BaCaMg (I4mm)

This crystal was modelled from BaCaZn (I4mm) by replacing Zn by Mg.

How was it computed?
r2SCAN: meta-GGA DFT (our DFT code), gave the structure
PBEsol: plane-wave DFT (our DFT code), relaxed for itself

Computing times, on virtual CPUs of a shared AMD EPYC server
Method | k-points | One run
r2SCAN (our DFT code) | 9×9×9 | 38 s on 1 CPU
PBEsol (our DFT code) | 9×9×9 | 22 s on 1 CPU
r2SCAN+SOC (VASP) | 9×9×9 | not given
rMS-RPBEl (VASP) | 9×9×9 | not given
HSE06 (our DFT code) | 7×7×7 | 44 s on 4 CPUs
HISS+SOC (our DFT code) | 7×7×7 | 3 min on 8 CPUs
One run is the wall time to compute the 3-atom cell from scratch, at fixed geometry with those k-points, plus any analysis of its bands, orbitals and charges, which differs between methods.

The plasma energy is the unscreened one, from the bands' slopes on the Fermi surface, which was sampled on a fine grid of its own, and not on the k-mesh. It is not the plasmon's energy, which is shifted by transitions between bands. Among metals that have been measured, Drude fits to optical data mostly come within 10% of such values for simple and noble metals. They are up to about 40% lower for transition metals and their compounds, and lower still for strongly correlated ones. The mean over directions is a root mean square. The resistivity is only the part that phonons cause in a perfect, ordered crystal, by the Boltzmann equation with harmonic phonons and no thermal expansion. In tests, half of 74 compounds measured 1.1 to 2 times r2SCAN's value, or 1.2 to 2.1 times PBEsol's, in part from their defects. A quarter measured more, carbides often several times as much, and a few about a third less than was computed. The mean over directions is the inverse of the mean conductivity, and is near a polycrystal's value.

Where are the atoms?
The crystal is tetragonal (I4mm). Its primitive cell in fractional coordinates:
a, b, c = 4.183, 4.183, 7.827 Å; α, β, γ = 105.5°, 74.5°, 90°
Ca 0.2759 0.7241 0.4482
Mg 0.6558 0.3442 0.6884
Ba 0.9926 0.0074 0.0148

What does the calculation predict?
Method | Formation energy (eV/atom) | Volume per atom (Å³) | Resistivity from phonons at 300 K (mean over directions), in μΩ cm | Drude plasma energy (mean over directions), in eV
r2SCAN | −0.027 | 42.27 | 46.9 | 3.14
PBEsol | −0.035 | 39.63 | 42.8 | 3.14

It has no band gap in r2SCAN. It has none in HSE06 or HISS+SOC either.

What is known of its stability?
At 0 K, r2SCAN finds no imaginary vibration in a supercell of 192 atoms.